Relaxed structures: Cs2SnF6

In Cs2SnF6, every Sn atom was replaced by Si or Pb. Each began in the structure of Cs2SnF6, and the atoms and the lattice relaxed within its symmetry.

Cs2SnF6 (Fm-3m), relaxed in LDA (CP2K):
{"group": "Fm-3m", "cell": {"a": 8.859}, "sites": [["Cs", "8c", 0.25, 0.25, 0.25], ["F", "24e", 0, 0, 0.2208], ["Sn", "4a", 0, 0, 0]]}

Cs2PbF6 (Fm-3m), unstable to distortion according to a learned potential, relaxed in r2SCAN (our DFT code):
{"group": "Fm-3m", "cell": {"a": 9.245}, "sites": [["Cs", "8c", 0.25, 0.25, 0.25], ["F", "24e", 0, 0, 0.2244], ["Pb", "4a", 0, 0, 0]]}

Cs2PbF6 (Fm-3m), unstable to distortion according to a learned potential, relaxed in PBEsol (our DFT code):
{"group": "Fm-3m", "cell": {"a": 9.233}, "sites": [["Cs", "8c", 0.25, 0.25, 0.25], ["F", "24e", 0, 0, 0.2254], ["Pb", "4a", 0, 0, 0]]}

Cs2PbF6 (Fm-3m), unstable to distortion according to a learned potential, relaxed in LDA (CP2K):
{"group": "Fm-3m", "cell": {"a": 8.908}, "sites": [["Cs", "8c", 0.25, 0.25, 0.25], ["F", "24e", 0, 0, 0.2283], ["Pb", "4a", 0, 0, 0]]}

Cs2PbF6 (Fm-3m), held on the lattice of Cs2SnF6, relaxed in r2SCAN (our DFT code):
{"group": "Fm-3m", "cell": {"a": 9.168}, "sites": [["Cs", "8c", 0.25, 0.25, 0.25], ["F", "24e", 0, 0, 0.2261], ["Pb", "4a", 0, 0, 0]]}

Cs2PbF6 (Fm-3m), held on the lattice of Cs2SnF6, relaxed in PBEsol (our DFT code):
{"group": "Fm-3m", "cell": {"a": 9.146}, "sites": [["Cs", "8c", 0.25, 0.25, 0.25], ["F", "24e", 0, 0, 0.2274], ["Pb", "4a", 0, 0, 0]]}

Cs2PbF6 (Fm-3m), held on the lattice of Cs2SnF6, relaxed in LDA (CP2K):
{"group": "Fm-3m", "cell": {"a": 8.859}, "sites": [["Cs", "8c", 0.25, 0.25, 0.25], ["F", "24e", 0, 0, 0.2295], ["Pb", "4a", 0, 0, 0]]}
